Y3Al4Ge2 (P-62m)

The starting structure is a calculated one from the Alexandria database (agm002196201).

r2SCAN: meta-GGA DFT (our DFT code), gave the structure
PBEsol: plane-wave DFT (our DFT code), relaxed for itself
SevenNet-l3i5: machine-learned potential, relaxed for itself

Computing times, on virtual CPUs of a shared AMD EPYC server
Method | k-points | One run
r2SCAN (our DFT code) | 5×5×7 | 26 s on 1 CPU
PBEsol (our DFT code) | 5×5×7 | 22 s on 1 CPU
SCAN+rVV10 (VASP) | 5×5×7 | not given
LAK (VASP) | 5×5×7 | not given
HSE06 (our DFT code) | 5×5×7 | 55 s on 4 CPUs
SevenNet-l3i5 | n/a | under 1 s on 1 CPU
One run is the wall time to compute the 9-atom cell from scratch, at fixed geometry with those k-points, plus any analysis of its bands, orbitals and charges, which differs between methods.

The resistivity is only the part that phonons cause in a perfect, ordered crystal, by the Boltzmann equation with harmonic phonons and no thermal expansion. In tests, half of 74 compounds measured 1.1 to 2 times r2SCAN's value, or 1.2 to 2.1 times PBEsol's, in part from their defects. A quarter measured more, carbides often several times as much, and a few about a third less than was computed. The mean over directions is the inverse of the mean conductivity, and is near a polycrystal's value.

Property | r2SCAN | PBEsol | SevenNet-l3i5
Formation energy (eV/atom) | −0.652 | −0.637 | −0.663
Volume per atom (Å³) | 20.25 | 19.81 | 20.49
Resistivity from phonons at 300 K (mean over directions), in μΩ cm | 93.9 | 85.0 | n/a
Bulk modulus (GPa) | n/a | 84 | 76

It has no band gap in r2SCAN, and the states at the Fermi level are mainly Y d. It has none in HSE06 either.

At 0 K, r2SCAN finds no imaginary vibration in a supercell of 108 atoms.

The crystal is hexagonal (P-62m). Its primitive cell in extended XYZ format, in Å:
9
Lattice="7.096 0 0 -3.548 6.1454 0 0 0 4.1799" pbc="T T T"
Al 0 0 0
Al 5.364 0 2.09
Al 0.866 1.5 2.09
Al -2.682 4.645 2.09
Ge 0 4.097 2.09
Ge 3.548 2.048 2.09
Y 2.857 0 0
Y 2.12 3.671 0
Y -1.428 2.474 0